Relaxed structures: Sn3S4Se2

In a sheet of Sn3S4Se2, every Sn atom was replaced by Ge, Zr, Mo or Hf. Each began in the structure of Sn3S4Se2, and the atoms and the in-plane lattice relaxed within its symmetry.

A sheet of Sn3S4Se2, relaxed in PBEsol (VASP):
9
Lattice="-0.7005 3.6321 0 -9.0699 -3.6328 0 0 0 16.2755" pbc="T T F"
Se -1.385 1.616 6.502
S -4.223 -0.814 6.664
S -7.655 0.407 6.709
Sn 0 0 8.138
Sn -3.51 1.207 8.112
Sn -6.26 -1.207 8.164
S -2.115 -0.408 9.566
S -5.547 0.814 9.611
Se -8.385 -1.617 9.774

A sheet of Ge3S4Se2, relaxed in PBEsol (VASP):
9
Lattice="-0.6538 3.3899 0 -8.4721 -3.3919 0 0 0 16.068" pbc="T T F"
Se -1.294 1.508 6.483
S -3.949 -0.762 6.643
S -7.153 0.378 6.687
Ge -5.838 -1.126 8.048
Ge 0 0 8.034
Ge -3.288 1.124 8.02
S -1.973 -0.38 9.381
S -5.177 0.76 9.425
Se -7.832 -1.51 9.585

A sheet of Zr3S4Se2, relaxed in PBEsol (VASP):
9
Lattice="-0.6945 3.6011 0 -9.0048 -3.6042 0 0 0 16.3056" pbc="T T F"
Se -1.39 1.599 6.531
S -4.16 -0.802 6.71
S -7.614 0.399 6.736
Zr -6.211 -1.198 8.142
Zr 0 0 8.153
Zr -3.488 1.195 8.164
S -2.085 -0.402 9.569
S -5.539 0.799 9.595
Se -8.309 -1.603 9.775

A sheet of Mo3S4Se2, spin-polarized, unstable to distortion according to a learned potential, relaxed in PBEsol (VASP):
9
Lattice="-0.6003 3.1128 0 -8.2637 -3.208 0 0 0 16.2181" pbc="T T F"
S -3.869 -0.746 6.39
Se -1.364 1.351 6.457
S -6.907 0.282 6.782
Mo -3.491 0.941 8.018
Mo 0 0 8.109
Mo -5.373 -1.036 8.2
S -1.957 -0.377 9.436
Se -7.5 -1.446 9.761
S -4.995 0.651 9.829

A sheet of Hf3S4Se2, relaxed in PBEsol (VASP) (doubtful):
9
Lattice="-0.6872 3.5633 0 -8.9068 -3.5657 0 0 0 16.2931" pbc="T T F"
Se -1.369 1.584 6.529
S -4.124 -0.795 6.707
S -7.527 0.396 6.744
Hf -6.144 -1.185 8.148
Hf 0 0 8.147
Hf -3.45 1.182 8.145
S -2.067 -0.399 9.549
S -5.47 0.793 9.586
Se -8.225 -1.586 9.764

A sheet of Ge3S4Se2, held on the lattice of Sn3S4Se2, relaxed in PBEsol (VASP):
9
Lattice="-0.7007 3.633 0 -9.0692 -3.6331 0 0 0 16.2755" pbc="T T F"
Se -1.392 1.616 6.669
S -4.227 -0.815 6.82
S -7.651 0.409 6.849
Ge -6.24 -1.203 8.131
Ge 0 0 8.138
Ge -3.53 1.203 8.145
S -2.119 -0.409 9.427
S -5.543 0.815 9.456
Se -8.377 -1.616 9.607
